Relaxed structures: ZrTa2N

In ZrTa2N, every Ta atom was replaced by V or Mo. Each began in the structure of ZrTa2N, and the atoms and the lattice relaxed within its symmetry.

ZrTa2N (P4/nmm), relaxed in MS-B86bl (VASP):
{"group": "P4/nmm", "origin": 2, "cell": {"a": 3.315, "c": 11.131}, "sites": [["N", "2c", 0.25, 0.25, 0.1005], ["Ta", "2c", 0.25, 0.25, 0.2888], ["Ta", "2c", 0.25, 0.25, 0.5735], ["Zr", "2c", 0.25, 0.25, 0.9007]]}

ZrTa2N (P4/nmm), relaxed in vdW-DF2 (SIESTA):
{"group": "P4/nmm", "origin": 2, "cell": {"a": 3.398, "c": 11.343}, "sites": [["N", "2c", 0.25, 0.25, 0.1003], ["Ta", "2c", 0.25, 0.25, 0.2891], ["Ta", "2c", 0.25, 0.25, 0.5745], ["Zr", "2c", 0.25, 0.25, 0.8996]]}

ZrV2N (P4/nmm), relaxed in MS-B86bl (VASP):
{"group": "P4/nmm", "origin": 2, "cell": {"a": 3.206, "c": 10.195}, "sites": [["N", "2c", 0.25, 0.25, 0.1106], ["V", "2c", 0.25, 0.25, 0.3074], ["V", "2c", 0.25, 0.25, 0.5728], ["Zr", "2c", 0.25, 0.25, 0.8873]]}

ZrMo2N (P4/nmm), relaxed in PBEsol (our DFT code):
{"group": "P4/nmm", "origin": 2, "cell": {"a": 3.171, "c": 10.896}, "sites": [["Mo", "2c", 0.25, 0.25, 0.2954], ["Mo", "2c", 0.25, 0.25, 0.5763], ["N", "2c", 0.25, 0.25, 0.0958], ["Zr", "2c", 0.25, 0.25, 0.8886]]}

ZrMo2N (P4/nmm), relaxed in MS-B86bl (VASP):
{"group": "P4/nmm", "origin": 2, "cell": {"a": 3.189, "c": 11.007}, "sites": [["Mo", "2c", 0.25, 0.25, 0.2963], ["Mo", "2c", 0.25, 0.25, 0.5764], ["N", "2c", 0.25, 0.25, 0.095], ["Zr", "2c", 0.25, 0.25, 0.8862]]}

ZrMo2N (P4/nmm), relaxed in vdW-DF2 (SIESTA):
{"group": "P4/nmm", "origin": 2, "cell": {"a": 3.264, "c": 11.301}, "sites": [["Mo", "2c", 0.25, 0.25, 0.2965], ["Mo", "2c", 0.25, 0.25, 0.5765], ["N", "2c", 0.25, 0.25, 0.0945], ["Zr", "2c", 0.25, 0.25, 0.8855]]}

ZrV2N (P4/nmm), held on the lattice of ZrTa2N, relaxed in r2SCAN (our DFT code):
{"group": "P4/nmm", "origin": 2, "cell": {"a": 3.323, "c": 11.15}, "sites": [["N", "2c", 0.25, 0.25, 0.113], ["V", "2c", 0.25, 0.25, 0.3024], ["V", "2c", 0.25, 0.25, 0.5753], ["Zr", "2c", 0.25, 0.25, 0.894]]}

ZrV2N (P4/nmm), held on the lattice of ZrTa2N, relaxed in PBEsol (our DFT code):
{"group": "P4/nmm", "origin": 2, "cell": {"a": 3.289, "c": 11.137}, "sites": [["N", "2c", 0.25, 0.25, 0.1132], ["V", "2c", 0.25, 0.25, 0.3011], ["V", "2c", 0.25, 0.25, 0.5741], ["Zr", "2c", 0.25, 0.25, 0.8964]]}

ZrV2N (P4/nmm), held on the lattice of ZrTa2N, relaxed in MS-B86bl (VASP):
{"group": "P4/nmm", "origin": 2, "cell": {"a": 3.315, "c": 11.131}, "sites": [["N", "2c", 0.25, 0.25, 0.1142], ["V", "2c", 0.25, 0.25, 0.3042], ["V", "2c", 0.25, 0.25, 0.5722], ["Zr", "2c", 0.25, 0.25, 0.8947]]}
